Monoclinic Hf2O2STe from first principles

Hf2O2STe was built from Zr2O2STe (P21; itself made from HfOS by substitution) by replacing Zr by Hf.

How was it computed?
The geometry is from LDA (VASP, 520 eV cutoff) under symmetry constraints. Single-point runs followed with the hybrid B3LYP (VASP). Values from the machine-learned potential MACE-MPA-0 follow a separate relaxation.

Computing times, on virtual CPUs of a shared server
Method | k-points | One run
LDA (VASP) | 5×5×5 | 2.9 min on 2 CPUs
r2SCAN (VASP) | 5×5×5 | 3.2 min on 4 CPUs
B3LYP (VASP) | 3×3×3 | 6.8 min on 16 CPUs
MACE-MPA-0 | n/a | under 1 s on 1 CPU
One run is the wall time to compute the 12-atom cell from scratch, at fixed geometry with those k-points, plus any analysis of its bands, orbitals and charges, which differs between methods.

The B3LYP k-mesh misses a band edge, which was reached by a step of 0.08 eV along the LDA bands. Spin-orbit coupling is left out of the properties listed below, though the crystal holds Te. The formation energy's elemental references include the S8 molecule. In LDA, the conduction edge lies off the points of symmetry and was only roughly located, which at times puts the electron mass 10% or more off.

Where are the atoms?
The crystal is monoclinic (P21). Its primitive cell in extended XYZ format, in Å:
12
Lattice="5.7947 0 -0.0888 0 5.7483 0 -0.0886 0 5.7592" pbc="T T T"
O 1.944 3.436 0.489
O 4.973 2.278 2.198
O 3.762 0.562 5.181
O 0.733 5.152 3.472
S 0.953 0.516 0.465
S 4.754 3.39 5.206
Hf 3.376 1.962 0.858
Hf 5.292 1.017 3.87
Hf 2.331 4.836 4.813
Hf 0.415 3.891 1.801
Te 3.675 5.162 2.235
Te 2.031 2.288 3.436

What does the calculation predict?
Property | Method and value
Band gap (eV) | LDA gives 1.68, B3LYP gives 3.16
Formation energy (eV/atom) | LDA gives −2.515, MACE-MPA-0 gives −2.312
Volume per atom (Å³) | LDA gives 15.98, MACE-MPA-0 gives 16.77
Bulk modulus (GPa) | MACE-MPA-0 gives 114
Harmonic-mean electron mass (m_e) | LDA gives 0.935

In LDA the gap is indirect; the conduction edge is mainly Hf d.

What is known of its stability?
At 0 K, MACE-MPA-0 finds no imaginary vibration at the zone centre.